Relaxed structures: IrPtNi2Si4

The amount of As in IrPtNi2Si4 was varied, by putting it in place of one Si atom (next to 2 Ir, 2 Ni, 2 Pt and 2 Si) in cells of 32 and 16 atoms. In each cell the atoms and the lattice relaxed.

IrPtNi2Si4 (Pm), relaxed in r2SCAN (VASP):
{"group": "Pm", "cell": {"a": 7.886, "b": 3.448, "c": 7.919, "beta": 95.61}, "sites": [["Ir", "1a", 0.4002, 0, 0.6052], ["Ir", "1b", 0.6005, 0.5, 0.398], ["Ni", "1a", 0.0969, 0, 0.3966], ["Ni", "1a", 0.6063, 0, 0.9061], ["Ni", "1a", 0.9097, 0, 0.0969], ["Ni", "1b", 0.0887, 0.5, 0.9087], ["Pt", "1b", 0.399, 0.5, 0.0868], ["Pt", "1b", 0.9089, 0.5, 0.5998], ["Si", "1a", 0.2937, 0, 0.8793], ["Si", "1a", 0.373, 0, 0.3034], ["Si", "1a", 0.8042, 0, 0.3638], ["Si", "1a", 0.8818, 0, 0.8126], ["Si", "1b", 0.1055, 0.5, 0.1999], ["Si", "1b", 0.2028, 0.5, 0.6239], ["Si", "1b", 0.6187, 0.5, 0.7067], ["Si", "1b", 0.7102, 0.5, 0.1123]]}

IrPtNi2Si4 (Pm), relaxed in PBEsol (VASP):
{"group": "Pm", "cell": {"a": 7.849, "b": 3.447, "c": 7.876, "beta": 95.4}, "sites": [["Ir", "1a", 0.4021, 0, 0.6051], ["Ir", "1b", 0.5991, 0.5, 0.3977], ["Ni", "1a", 0.0976, 0, 0.3993], ["Ni", "1a", 0.6057, 0, 0.9083], ["Ni", "1a", 0.912, 0, 0.0973], ["Ni", "1b", 0.0869, 0.5, 0.9086], ["Pt", "1b", 0.3993, 0.5, 0.0852], ["Pt", "1b", 0.9079, 0.5, 0.5979], ["Si", "1a", 0.2916, 0, 0.8795], ["Si", "1a", 0.374, 0, 0.3021], ["Si", "1a", 0.804, 0, 0.3646], ["Si", "1a", 0.8824, 0, 0.812], ["Si", "1b", 0.1052, 0.5, 0.2016], ["Si", "1b", 0.2031, 0.5, 0.6219], ["Si", "1b", 0.6175, 0.5, 0.7085], ["Si", "1b", 0.7116, 0.5, 0.1105]]}

As substituting for Si (next to 2 Ir, 2 Ni, 2 Pt and 2 Si) in IrPtNi2Si4 (Pm), 6.25% As, relaxed in r2SCAN (VASP):
32
Lattice="0 -6.9539 0 7.9281 0 -0.1693 -0.5926 3.477 7.8563" pbc="T T T"
Ni 7.156 -5.212 0.548
Ni 7.156 -1.742 0.548
Ni 3.068 -3.477 0.718
Ni 3.089 0 0.706
Si 1.517 -5.221 0.811
Si 1.517 -1.733 0.811
Si 4.824 -5.221 1.497
Si 4.824 -1.733 1.497
Si 6.799 -3.477 2.151
Si 6.796 0 2.158
Si 2.175 -3.477 2.879
Si 2.19 0 2.901
Ir 4.562 -3.477 3.029
Ir 4.556 0 3.049
Pt 0.449 -5.226 3.12
Pt 0.449 -1.728 3.12
Ni 6.823 -3.477 4.596
Ir 2.821 -1.797 4.625
Ni 6.82 0 4.612
Ir 2.821 1.797 4.625
Si 5.247 -1.743 4.718
Si 5.247 1.743 4.718
Si 0.42 -1.774 5.552
Si 0.42 1.774 5.552
As 2.412 0 6.242
Si 2.399 -3.477 6.272
Si 5.947 -3.477 6.79
Si 5.909 0 6.8
Pt 4.251 -1.789 7.041
Pt 4.251 1.789 7.041
Ni 0.21 0 7.112
Ni 0.244 -3.477 7.15

As substituting for Si (next to 2 Ir, 2 Ni, 2 Pt and 2 Si) in IrPtNi2Si4 (Pm), 6.25% As, relaxed in PBEsol (VASP):
32
Lattice="0 -6.9552 0 7.8812 0 -0.1518 -0.5726 3.4776 7.8166" pbc="T T T"
Ni 7.118 -5.212 0.545
Ni 7.118 -1.743 0.545
Ni 3.079 -3.478 0.719
Ni 3.093 0 0.716
Si 1.526 -5.221 0.806
Si 1.526 -1.735 0.806
Si 4.783 -5.223 1.504
Si 4.783 -1.733 1.504
Si 6.768 -3.478 2.137
Si 6.765 0 2.143
Si 2.155 -3.478 2.87
Si 2.171 0 2.905
Ir 4.54 -3.478 3.038
Pt 0.44 -5.227 3.109
Pt 0.44 -1.728 3.109
Ir 4.533 0 3.061
Ni 6.809 -3.478 4.581
Ir 2.811 -1.802 4.598
Ni 6.809 0 4.599
Ir 2.811 1.802 4.598
Si 5.241 -1.744 4.697
Si 5.241 1.744 4.697
Si 0.415 -1.773 5.542
Si 0.415 1.773 5.542
Si 2.404 -3.478 6.25
As 2.417 0 6.207
Si 5.917 -3.478 6.775
Si 5.88 0 6.783
Pt 4.224 -1.785 7.009
Pt 4.224 1.785 7.009
Ni 0.258 -3.478 7.137
Ni 0.225 0 7.099

As substituting for Si (next to 2 Ir, 2 Ni, 2 Pt and 2 Si) in IrPtNi2Si4 (Pm), 12.5% As, relaxed in r2SCAN (VASP):
16
Lattice="0 3.5163 0 -0.5948 0 7.8399 7.9329 0 -0.1708" pbc="T T T"
Ni 7.168 1.758 0.55
Ni 3.071 0 0.724
Si 1.519 1.758 0.826
Si 4.823 1.758 1.505
Si 6.809 0 2.144
Si 2.186 0 2.906
Ir 4.565 0 3.028
Pt 0.447 1.758 3.114
Ni 6.821 0 4.593
Ir 2.849 1.758 4.579
Si 5.259 1.758 4.678
Si 0.347 1.758 5.536
As 2.408 0 6.235
Si 5.93 0 6.793
Pt 4.285 1.758 7.027
Ni 0.219 0 7.115

As substituting for Si (next to 2 Ir, 2 Ni, 2 Pt and 2 Si) in IrPtNi2Si4 (Pm), 12.5% As, relaxed in PBEsol (VASP):
16
Lattice="0 3.519 0 -0.5748 0 7.7954 7.879 0 -0.1536" pbc="T T T"
Ni 7.123 1.76 0.544
Ni 3.079 0 0.727
Si 1.528 1.76 0.819
Si 4.775 1.76 1.512
Si 6.772 0 2.128
Si 2.161 0 2.899
Ir 4.537 0 3.036
Pt 0.437 1.76 3.1
Ir 2.835 1.76 4.55
Ni 6.803 0 4.577
Si 5.25 1.76 4.656
Si 0.346 1.76 5.526
As 2.409 0 6.199
Si 5.893 0 6.772
Pt 4.25 1.76 6.992
Ni 0.234 0 7.1
